Relaxed structures: Sr2CaI6

Sheets with different numbers of layers were taken from layered Sr2CaI6, stacked as in the bulk. Each sheet stands free in vacuum, and its atoms and in-plane lattice relaxed.

Sr2CaI6 (C2/m), relaxed in rVV10 (Quantum ESPRESSO):
{"group": "C2/m", "cell": {"a": 19.218, "b": 4.665, "c": 8.794, "beta": 97.45}, "sites": [["Ca", "2a", 0, 0, 0], ["I", "4i", 0.0056, 0.5, 0.7559], ["I", "4i", 0.1614, 0, 0.5874], ["I", "4i", 0.1654, 0, 0.0625], ["Sr", "4i", 0.1665, 0.5, 0.326]]}

Sr2CaI6 (C2/m), relaxed in vdW-DF2 (SIESTA):
{"group": "C2/m", "cell": {"a": 19.761, "b": 4.773, "c": 9.042, "beta": 98.01}, "sites": [["Ca", "2a", 0, 0, 0], ["I", "4i", 0.0045, 0.5, 0.7594], ["I", "4i", 0.1634, 0, 0.5859], ["I", "4i", 0.1639, 0, 0.0682], ["Sr", "4i", 0.1658, 0.5, 0.3278]]}

A sheet of Sr2CaI6 (C2/m), 1 layer, relaxed in HSE06+D3 (VASP):
9
Lattice="12.4466 -0.0004 0 -0.8842 4.6078 0 0 0 16.6909" pbc="T T F"
I 5.347 1.026 6.524
I 0.78 2.538 6.596
I 9.011 4.118 6.561
Ca 0 0 8.345
Sr 3.517 3.064 8.338
Sr 8.046 1.544 8.353
I 2.552 0.49 10.13
I 10.782 2.069 10.095
I 6.215 3.581 10.167

A sheet of Sr2CaI6 (C2/m), 1 layer, relaxed in rVV10 (Quantum ESPRESSO):
9
Lattice="12.3195 0.0013 0 -0.8745 4.5575 0 0 0 16.6909" pbc="T T F"
I 5.285 1.014 6.477
I 8.929 4.076 6.503
I 0.773 2.511 6.56
Ca 0 0 8.345
Sr 7.963 1.528 8.339
Sr 3.482 3.031 8.352
I 10.672 2.048 10.131
I 2.516 0.483 10.188
I 6.16 3.545 10.214

A sheet of Sr2CaI6 (C2/m), 1 layer, relaxed in r2SCAN+D3(BJ) (our DFT code):
9
Lattice="12.3679 0.0014 0 -0.8779 4.5752 0 0 0 16.6909" pbc="T T F"
I 5.308 1.019 6.51
I 8.963 4.092 6.54
I 0.775 2.521 6.588
Ca 0 0 8.345
Sr 7.996 1.534 8.344
Sr 3.494 3.042 8.347
I 10.715 2.056 10.102
I 2.527 0.485 10.151
I 6.181 3.558 10.181

A sheet of Sr2CaI6 (C2/m), 1 layer, relaxed in vdW-DF2 (SIESTA):
9
Lattice="12.5891 -0.0004 0 -0.8943 4.6606 0 0 0 16.6909" pbc="T T F"
I 5.414 1.039 6.46
I 0.786 2.567 6.543
I 9.114 4.165 6.511
Ca 0 0 8.345
Sr 3.559 3.099 8.332
Sr 8.136 1.561 8.359
I 10.909 2.093 10.148
I 2.581 0.495 10.18
I 6.281 3.621 10.231

A sheet of Sr2CaI6 (C2/m), 2 layers, relaxed in HSE06+D3 (VASP):
18
Lattice="12.4614 -0.0006 0 -0.8853 4.6137 0 0 0 23.5958" pbc="T T F"
I 5.342 1.025 6.377
I 9.02 4.123 6.415
I 0.77 2.54 6.46
Sr 8.048 1.544 8.197
Sr 3.514 3.066 8.189
Ca 11.566 4.611 8.206
I 10.78 2.068 9.943
I 2.55 0.489 9.976
I 6.218 3.585 9.996
I 3.628 3.088 13.62
I 11.537 4.606 13.599
I 7.861 1.508 13.653
Sr 2.665 0.511 15.407
Sr 10.592 2.033 15.399
Ca 6.188 3.579 15.39
I 5.409 1.038 17.135
I 0.836 2.552 17.219
I 8.735 4.068 17.181

A sheet of Sr2CaI6 (C2/m), 2 layers, relaxed in rVV10 (Quantum ESPRESSO):
18
Lattice="12.3395 0.0009 0 -0.8761 4.5657 0 0 0 23.5958" pbc="T T F"
I 5.281 1.013 6.456
I 8.959 4.086 6.476
I 0.768 2.514 6.565
Sr 7.977 1.531 8.292
Sr 3.489 3.036 8.337
Ca 11.457 4.565 8.344
I 10.666 2.047 10.116
I 2.523 0.484 10.17
I 6.184 3.554 10.16
I 3.596 3.057 13.426
I 11.398 4.554 13.436
I 7.792 1.495 13.48
Sr 2.63 0.505 15.259
Sr 10.481 2.011 15.304
Ca 6.125 3.542 15.251
I 5.351 1.027 17.031
I 0.838 2.528 17.14
I 8.623 4.022 17.12

A sheet of Sr2CaI6 (C2/m), 2 layers, relaxed in r2SCAN+D3(BJ) (our DFT code):
18
Lattice="12.3703 0.0012 0 -0.8782 4.5766 0 0 0 23.5958" pbc="T T F"
I 5.299 1.017 6.439
I 0.766 2.52 6.537
I 8.971 4.094 6.469
Sr 7.994 1.534 8.261
Sr 3.492 3.043 8.28
Ca 11.484 4.576 8.292
I 10.699 2.053 10.038
I 2.528 0.485 10.083
I 6.186 3.56 10.087
I 3.606 3.065 13.513
I 11.44 4.568 13.509
I 7.806 1.498 13.558
Sr 2.642 0.507 15.316
Sr 10.51 2.017 15.335
Ca 6.142 3.551 15.304
I 5.368 1.03 17.059
I 8.655 4.033 17.127
I 0.835 2.533 17.156

A sheet of Sr2CaI6 (C2/m), 2 layers, relaxed in vdW-DF2 (SIESTA):
18
Lattice="12.6217 -0.001 0 -0.8969 4.6739 0 0 0 23.5958" pbc="T T F"
I 5.403 1.037 6.344
I 9.144 4.178 6.385
I 0.775 2.572 6.451
Sr 8.149 1.564 8.212
Sr 3.559 3.106 8.223
Ca 11.711 4.67 8.245
I 10.907 2.093 10.03
I 2.581 0.495 10.067
I 6.305 3.633 10.077
I 3.677 3.129 13.529
I 11.678 4.664 13.519
I 7.972 1.53 13.566
Sr 2.699 0.518 15.372
Sr 10.731 2.059 15.383
Ca 6.272 3.626 15.351
I 5.483 1.052 17.145
I 8.839 4.119 17.211
I 0.855 2.587 17.252
